Crystal record: CuCoNiAl3 (P3m1)

This crystal was built from RuCoNiAl3 (P3m1; itself made from NiAl by substitution) by replacing Ru by Cu.

PBE: plane-wave DFT (VASP), gave the structure
PET-OMat-S: machine-learned potential, relaxed for itself

Computing times, on virtual CPUs of a shared server
Method | k-points | One run
PBE (VASP) | 11×11×8 | 1.8 min on 1 CPU
PET-OMat-S | n/a | under 1 s on 1 CPU
One run is the wall time to compute the 6-atom cell from scratch, at fixed geometry with those k-points, plus any analysis of its bands, orbitals and charges, which differs between methods.

The density of states is a broadened average over interpolated bands, and can be 20% or more from the value at the Fermi level itself. The properties listed below are for a state with no moment on Co or Ni.

data_CuCoNiAl3
_symmetry_space_group_name_H-M 'P3m1'
_symmetry_Int_Tables_number 156
_cell_length_a 4.1
_cell_length_b 4.1
_cell_length_c 5.078
_cell_angle_alpha 90
_cell_angle_beta 90
_cell_angle_gamma 120
loop_
_atom_site_label
_atom_site_fract_x
_atom_site_fract_y
_atom_site_fract_z
Al1 0.6667 0.3333 0.8282
Al2 0 0 0.5003
Al3 0.3333 0.6667 0.1715
Co1 0.6667 0.3333 0.3355
Ni1 0.3333 0.6667 0.6557
Cu1 0 0 0.0086

Formation energy (eV/atom): PBE gives −0.483, PET-OMat-S gives −0.477
Volume per atom (Å³): PBE gives 12.32, PET-OMat-S gives 12.26
Bulk modulus (GPa): PET-OMat-S gives 149
Density of states at E_F (states/eV per atom): PBE gives 0.42

It has no band gap in PBE, and the states at the Fermi level are mainly Co d and Ni d.

At 0 K, PET-OMat-S finds no imaginary vibration in a supercell of 48 atoms.